Relaxed structures: Ga3AlN4

In Ga3AlN4, every Ga atom was replaced by B or In. Each began in the structure of Ga3AlN4, and the atoms and the lattice relaxed within its symmetry.

Ga3AlN4 (Cm), relaxed in HSE06:
{"group": "Cm", "cell": {"a": 11.27, "b": 3.133, "c": 5.422, "beta": 99.15}, "sites": [["Al", "2a", 0.1306, 0.5, 0.2102], ["Ga", "2a", 0.1415, 0, 0.7132], ["Ga", "2a", 0.3582, 0.5, 0.2879], ["Ga", "2a", 0.3629, 0, 0.7865], ["N", "2a", 0.0694, 0, 0.0276], ["N", "2a", 0.0695, 0.5, 0.5187], ["N", "2a", 0.4336, 0.5, 0.9787], ["N", "2a", 0.4344, 0, 0.4772]]}

B3AlN4 (Cm), relaxed in HSE06:
{"group": "Cm", "cell": {"a": 9.552, "b": 2.653, "c": 4.648, "beta": 98.59}, "sites": [["Al", "2a", 0.157, 0.5, 0.2125], ["B", "2a", 0.1398, 0, 0.7183], ["B", "2a", 0.3473, 0, 0.786], ["B", "2a", 0.3718, 0.5, 0.2935], ["N", "2a", 0.0691, 0, 0.9927], ["N", "2a", 0.082, 0.5, 0.5519], ["N", "2a", 0.4112, 0.5, 0.9657], ["N", "2a", 0.4217, 0, 0.4793]]}

B3AlN4 (Cm), relaxed in PBEsol:
{"group": "Cm", "cell": {"a": 9.588, "b": 2.655, "c": 4.656, "beta": 98.53}, "sites": [["Al", "2a", 0.1578, 0.5, 0.2122], ["B", "2a", 0.1398, 0, 0.7185], ["B", "2a", 0.3468, 0, 0.7862], ["B", "2a", 0.3726, 0.5, 0.2937], ["N", "2a", 0.0692, 0, 0.9923], ["N", "2a", 0.0833, 0.5, 0.5528], ["N", "2a", 0.41, 0.5, 0.9658], ["N", "2a", 0.4204, 0, 0.4787]]}

B3AlN4 (Cm), relaxed in r2SCAN:
{"group": "Cm", "cell": {"a": 9.598, "b": 2.666, "c": 4.674, "beta": 98.59}, "sites": [["Al", "2a", 0.1562, 0.5, 0.2123], ["B", "2a", 0.1406, 0, 0.7191], ["B", "2a", 0.3471, 0, 0.7862], ["B", "2a", 0.3709, 0.5, 0.2932], ["N", "2a", 0.0712, 0, 0.993], ["N", "2a", 0.0845, 0.5, 0.5528], ["N", "2a", 0.4098, 0.5, 0.9656], ["N", "2a", 0.4197, 0, 0.478]]}

In3AlN4 (Cm), relaxed in HSE06:
{"group": "Cm", "cell": {"a": 12.139, "b": 3.349, "c": 5.845, "beta": 98.92}, "sites": [["Al", "2a", 0.119, 0.5, 0.2069], ["In", "2a", 0.1413, 0, 0.7066], ["In", "2a", 0.3499, 0.5, 0.287], ["In", "2a", 0.3696, 0, 0.7917], ["N", "2a", 0.0641, 0.5, 0.496], ["N", "2a", 0.0713, 0, 0.0438], ["N", "2a", 0.4399, 0, 0.4755], ["N", "2a", 0.4449, 0.5, 0.9924]]}

In3AlN4 (Cm), relaxed in PBEsol:
{"group": "Cm", "cell": {"a": 12.154, "b": 3.344, "c": 5.836, "beta": 98.85}, "sites": [["Al", "2a", 0.1201, 0.5, 0.2054], ["In", "2a", 0.1424, 0, 0.7056], ["In", "2a", 0.3486, 0.5, 0.288], ["In", "2a", 0.3689, 0, 0.7931], ["N", "2a", 0.0633, 0.5, 0.4939], ["N", "2a", 0.0714, 0, 0.0432], ["N", "2a", 0.44, 0, 0.4763], ["N", "2a", 0.4453, 0.5, 0.9946]]}

In3AlN4 (Cm), relaxed in r2SCAN:
{"group": "Cm", "cell": {"a": 12.184, "b": 3.355, "c": 5.865, "beta": 98.93}, "sites": [["Al", "2a", 0.1188, 0.5, 0.2064], ["In", "2a", 0.1416, 0, 0.7066], ["In", "2a", 0.3489, 0.5, 0.2868], ["In", "2a", 0.3693, 0, 0.7917], ["N", "2a", 0.0647, 0.5, 0.4949], ["N", "2a", 0.0726, 0, 0.045], ["N", "2a", 0.4395, 0, 0.4751], ["N", "2a", 0.4447, 0.5, 0.9935]]}

In3AlN4 (Cm), held on the lattice of Ga3AlN4, relaxed in HSE06:
{"group": "Cm", "cell": {"a": 11.276, "b": 3.132, "c": 5.422, "beta": 99.24}, "sites": [["Al", "2a", 0.1213, 0.5, 0.1803], ["In", "2a", 0.1438, 0, 0.6771], ["In", "2a", 0.342, 0.5, 0.3109], ["In", "2a", 0.3659, 0, 0.8221], ["N", "2a", 0.0617, 0.5, 0.4696], ["N", "2a", 0.0773, 0, 0.017], ["N", "2a", 0.4389, 0, 0.4991], ["N", "2a", 0.4491, 0.5, 0.024]]}

In3AlN4 (Cm), held on the lattice of Ga3AlN4, relaxed in PBEsol:
{"group": "Cm", "cell": {"a": 11.264, "b": 3.13, "c": 5.417, "beta": 99.25}, "sites": [["Al", "2a", 0.1214, 0.5, 0.1739], ["In", "2a", 0.1452, 0, 0.6686], ["In", "2a", 0.3402, 0.5, 0.3175], ["In", "2a", 0.3652, 0, 0.8304], ["N", "2a", 0.0601, 0.5, 0.4635], ["N", "2a", 0.078, 0, 0.0097], ["N", "2a", 0.4393, 0, 0.5049], ["N", "2a", 0.4506, 0.5, 0.0315]]}

In3AlN4 (Cm), held on the lattice of Ga3AlN4, relaxed in r2SCAN:
{"group": "Cm", "cell": {"a": 11.269, "b": 3.137, "c": 5.43, "beta": 99.28}, "sites": [["Al", "2a", 0.1205, 0.5, 0.1756], ["In", "2a", 0.1444, 0, 0.6715], ["In", "2a", 0.3406, 0.5, 0.3151], ["In", "2a", 0.3655, 0, 0.8272], ["N", "2a", 0.0615, 0.5, 0.4649], ["N", "2a", 0.0788, 0, 0.0128], ["N", "2a", 0.4391, 0, 0.5031], ["N", "2a", 0.4497, 0.5, 0.0297]]}
